Relaxed structures: Zr2VN3

The amount of Ti in Zr2VN3 was varied, by putting it in place of one Zr atom (site 1 of 2) in cells of 36 and 12 atoms. In each cell the atoms and the lattice relaxed.

Zr2VN3 (P-3m1), spin-polarized, relaxed in PBE (Quantum ESPRESSO):
{"group": "P-3m1", "cell": {"a": 3.178, "c": 15.129}, "sites": [["N", "1a", 0, 0, 0], ["N", "1b", 0, 0, 0.5], ["N", "2d", "1/3", "2/3", 0.1461], ["N", "2d", "1/3", "2/3", 0.6797], ["V", "2d", "1/3", "2/3", 0.9335], ["Zr", "2c", 0, 0, 0.2331], ["Zr", "2d", "1/3", "2/3", 0.4104]]}

Ti substituting for Zr (site 1 of 2) in Zr2VN3 (P-3m1), 25% Ti, spin-polarized, relaxed in PBE (Quantum ESPRESSO):
12
Lattice="3.1122 0 0 -1.5561 2.6952 0 0 0 15.0977" pbc="T T T"
V 1.556 0.898 1.042
N 0 1.797 2.152
Zr 0 0 3.514
N 1.556 0.898 4.875
Zr 0 1.797 6.267
N 0 0 7.642
Zr 1.556 0.898 9.001
N 0 1.797 10.391
Ti 0 0 11.588
N 1.556 0.898 12.763
V 0 1.797 13.893
N 0 0 15.006
